Cd2Be3S4Te (R3m)

This crystal was modelled from Cd2Zn3S4Te (R3m; itself made from ZnS by substitution) by replacing Zn by Be.

Method
The geometry is from PBE (VASP, 450 eV cutoff) under symmetry constraints. Values from the machine-learned potential PET-OMat-S follow a separate relaxation.

Computing times, on virtual CPUs of a shared server
Method | k-points | One run
PBE (VASP) | 9×9×9 | 3.4 min on 2 CPUs
PET-OMat-S | n/a | under 1 s on 1 CPU
One run is the wall time to compute the 10-atom cell from scratch, at fixed geometry with those k-points, plus any analysis of its bands, orbitals and charges, which differs between methods.

The density of states is a broadened average over interpolated bands, and can be 20% or more from the value at the Fermi level itself. The formation energy's elemental references include the S8 molecule.

Structure
The crystal is trigonal (R3m). Its primitive cell in POSCAR format:
Cd2Be3S4Te
1.0
-1.89 3.2736 0
1.89 3.2736 0
-1.89 -1.0912 -16.3797
S Be Cd Te
4 3 2 1
Direct
0.3174 0.3651 0.0477
0.9284 0.1431 0.2147
0.7819 0.4362 0.6543
0.039 0.922 0.8829
0.2749 0.4502 0.1754
0.4604 0.0791 0.6187
0.997 0.006 0.0091
0.8774 0.2453 0.3679
0.7302 0.5396 0.8094
0.51 0.98 0.47

Stability
At 0 K, PET-OMat-S finds no imaginary vibration in a supercell of 40 atoms.

Properties
Formation energy (eV/atom): PBE gives −0.559, PET-OMat-S gives −0.591
Volume per atom (Å³): PBE gives 20.27, PET-OMat-S gives 20.06
Bulk modulus (GPa): PET-OMat-S gives 59
Density of states at E_F (states/eV per atom): PBE gives 0.09

It has no band gap in PBE.